Cu2HfGeN4 (Cm)

This crystal was modelled from Sn2HfGeN4 (Cm; itself made from SnGeN2 by substitution) by replacing Sn by Cu.

How was it computed?
Structure relaxed by PBE in the program VASP. Relaxed separately: the machine-learned potential PET-OMat-S.

Computing times, on virtual CPUs of a shared server
Method | k-points | One run
PBE (VASP) | 7×7×8 | 3.6 min on 8 CPUs
PET-OMat-S | n/a | 1.1 s on 1 CPU
One run is the wall time to compute the 8-atom cell from scratch, at fixed geometry with those k-points, plus any analysis of its bands, orbitals and charges, which differs between methods.

An atom moved by 1.0 Å as the cell relaxed, so its bonds may not be those that it was built with. A machine-learned potential finds that this structure, once disturbed, distorts and gains at least 130 meV per atom. The density of states is a broadened average over interpolated bands, and can be 20% or more from the value at the Fermi level itself. The spins were started parallel, and another order may lie lower.

Where are the atoms?
The crystal is monoclinic (Cm). Its primitive cell in POSCAR format:
Cu2HfGeN4
1.0
-2.0355 2.6791 -4.6431
-2.0355 -2.6791 -4.6431
-3.1555 0 4.6495
N Ge Cu Hf
4 1 2 1
Direct
0.8996 0.8996 0.582
0.0857 0.0857 0.2326
0.9904 0.5181 0.9131
0.5181 0.9904 0.9131
0.8929 0.8929 0.8997
0.2545 0.2545 0.1666
0.7519 0.7519 0.1812
0.107 0.107 0.6117

What does the calculation predict?
Formation energy (eV/atom): PBE gives 0.126, PET-OMat-S gives 0.087
Spin moment per atom (μB): PBE gives 0.04
Volume per atom (Å³): PBE gives 16.15, PET-OMat-S gives 15.93
Density of states at E_F (states/eV per atom): PBE gives 0.56

It has no band gap in PBE, and the states at the Fermi level are mainly Cu d and N p.

What is known of its stability?
At 0 K, PET-OMat-S finds it unstable against strain. In PBE it is unstable against its elements.